Relaxed structures: VF3

One point defect at a time was put into VF3: V vacancy; V interstitial; Cu interstitial. The perfect cell has 32 atoms. Its lattice was held, and the atoms relaxed.

VF3 (Pm-3m), spin-polarized, relaxed in r2SCAN:
{"group": "Pm-3m", "cell": {"a": 3.845}, "sites": [["F", "3d", 0, 0, 0.5], ["V", "1a", 0, 0, 0]]}

VF3 (Pm-3m), spin-polarized, relaxed in r2SCAN+D3(BJ):
{"group": "Pm-3m", "cell": {"a": 3.839}, "sites": [["F", "3d", 0, 0, 0.5], ["V", "1a", 0, 0, 0]]}

A neutral V vacancy in VF3 (Pm-3m), 32-atom cell, spin-polarized, relaxed in r2SCAN:
{"group": "Pm-3m", "cell": {"a": 7.691}, "sites": [["F", "6e", 0, 0, 0.275], ["F", "6f", 0.2478, 0.5, 0.5], ["F", "12h", 0, 0.249, 0.5], ["V", "1b", 0.5, 0.5, 0.5], ["V", "3c", 0, 0.5, 0.5], ["V", "3d", 0, 0, 0.5]]}

A neutral V vacancy in VF3 (Pm-3m), 32-atom cell, spin-polarized, relaxed in PBEsol:
{"group": "Pm-3m", "cell": {"a": 7.666}, "sites": [["F", "6e", 0, 0, 0.2736], ["F", "6f", 0.2491, 0.5, 0.5], ["F", "12h", 0, 0.25, 0.5], ["V", "1b", 0.5, 0.5, 0.5], ["V", "3c", 0, 0.5, 0.5], ["V", "3d", 0, 0, 0.5]]}

A neutral V vacancy in VF3 (Pm-3m), 32-atom cell, spin-polarized, relaxed in r2SCAN+D3(BJ):
{"group": "Pm-3m", "cell": {"a": 7.679}, "sites": [["F", "6e", 0, 0, 0.2745], ["F", "6f", 0.2477, 0.5, 0.5], ["F", "12h", 0, 0.249, 0.5], ["V", "1b", 0.5, 0.5, 0.5], ["V", "3c", 0, 0.5, 0.5], ["V", "3d", 0, 0, 0.5]]}

A neutral V interstitial in VF3 (Pm-3m), 32-atom cell, spin-polarized, relaxed in r2SCAN:
{"group": "Pm-3m", "cell": {"a": 7.691}, "sites": [["F", "12i", 0, 0.2332, 0.2332], ["F", "12j", 0.2459, 0.2459, 0.5], ["V", "1a", 0, 0, 0], ["V", "8g", 0.2521, 0.2521, 0.2521]]}

A neutral V interstitial in VF3 (Pm-3m), 32-atom cell, spin-polarized, relaxed in PBEsol:
{"group": "Pm-3m", "cell": {"a": 7.666}, "sites": [["F", "12i", 0, 0.2351, 0.2351], ["F", "12j", 0.2466, 0.2466, 0.5], ["V", "1a", 0, 0, 0], ["V", "8g", 0.2522, 0.2522, 0.2522]]}

A neutral V interstitial in VF3 (Pm-3m), 32-atom cell, spin-polarized, relaxed in r2SCAN+D3(BJ):
{"group": "Pm-3m", "cell": {"a": 7.679}, "sites": [["F", "12i", 0, 0.2333, 0.2333], ["F", "12j", 0.2459, 0.2459, 0.5], ["V", "1a", 0, 0, 0], ["V", "8g", 0.2521, 0.2521, 0.2521]]}

A neutral Cu interstitial in VF3 (Pm-3m), 32-atom cell, spin-polarized, relaxed in r2SCAN:
{"group": "Pm-3m", "cell": {"a": 7.691}, "sites": [["Cu", "1a", 0, 0, 0], ["F", "12i", 0, 0.2418, 0.2418], ["F", "12j", 0.2484, 0.2484, 0.5], ["V", "8g", 0.2514, 0.2514, 0.2514]]}

A neutral Cu interstitial in VF3 (Pm-3m), 32-atom cell, spin-polarized, relaxed in PBEsol:
{"group": "Pm-3m", "cell": {"a": 7.666}, "sites": [["Cu", "1a", 0, 0, 0], ["F", "12i", 0, 0.2418, 0.2418], ["F", "12j", 0.2485, 0.2485, 0.5], ["V", "8g", 0.2514, 0.2514, 0.2514]]}

A neutral Cu interstitial in VF3 (Pm-3m), 32-atom cell, spin-polarized, relaxed in r2SCAN+D3(BJ):
{"group": "Pm-3m", "cell": {"a": 7.679}, "sites": [["Cu", "1a", 0, 0, 0], ["F", "12i", 0, 0.2418, 0.2418], ["F", "12j", 0.2483, 0.2483, 0.5], ["V", "8g", 0.2514, 0.2514, 0.2514]]}
